Crystal record: Pb5SSe4 (I4/m)

The starting structure is that of PbSe (Fm-3m), with 1/5 of the Se replaced by S in one ordered arrangement.

How was it computed?
VASP relaxed the cell in r2SCAN, with PBE PAW potentials (S, Se, Pb_d), a 450 eV cutoff, Gaussian smearing of 0.02 eV. That geometry also served for the hybrid HSE06 (VASP). A copy was also relaxed with PBEsol (VASP).

Computing times, on virtual CPUs of a shared Intel Xeon server
Method | k-points | One run
r2SCAN (VASP) | 5×5×5 | not given
r2SCAN (GPAW) | 5×5×5 | 5.7 min on 8 CPUs
PBEsol (VASP) | 5×5×5 | not given
rSCAN (VASP) | 5×5×5 | not given
HSE06 (VASP) | 3×3×3 | not given
One run is the wall time to compute the 10-atom cell from scratch, at fixed geometry with those k-points, plus any analysis of its bands, orbitals and charges, which differs between methods. Semilocal runs correct the energies, forces and stresses of HSE06 (VASP) for a coarse k-mesh, and a single run's time leaves them out.

Spin-orbit coupling is left out of the properties listed below, though the crystal holds Pb. The formation energy's elemental references include the S8 molecule. The HSE06 k-mesh is coarse, which can put its gap about 0.05 eV off.

Where are the atoms?
The crystal is tetragonal (I4/m). Its primitive cell in fractional coordinates:
a, b, c = 7.519, 7.519, 7.519 Å; α, β, γ = 99.6°, 99.6°, 131.81°
S 0.5 0.5 0
Se 0.0977 0.3003 0.3981
Se 0.3003 0.9023 0.2026
Se 0.6997 0.0977 0.7974
Se 0.9023 0.6997 0.6019
Pb 0 0 0
Pb 0.2061 0.5972 0.8034
Pb 0.4028 0.2061 0.6089
Pb 0.5972 0.7939 0.3911
Pb 0.7939 0.4028 0.1966

What does the calculation predict?
Method | Band gap (eV) | Formation energy (eV/atom) | Volume per atom (Å³) | Bulk modulus (GPa)
r2SCAN | 0.68 | −0.677 | 28.92 | n/a
HSE06 | 0.82 | n/a | n/a | n/a
PBEsol | 0.18 | −0.539 | 27.88 | 55

In r2SCAN the gap is direct; the valence edge is mainly Se p and Pb s; the conduction edge is mainly Pb p and Se s.

What is known of its stability?
The polar vibrations of monochalcogenides of Ge, Sn or Pb are sensitive to the pseudopotential, the basis and, with a narrow gap or none, the k-mesh. Under one functional, two programs can differ on them by tens of cm⁻¹, and even on whether the cell is stable, so a difference between methods needn't come from the functional. At 0 K, PBEsol finds no imaginary vibration at the zone centre, though the machine-learned potential PET-OMat-S finds it unstable, with imaginary vibration at the zone centre (down to 35i cm⁻¹).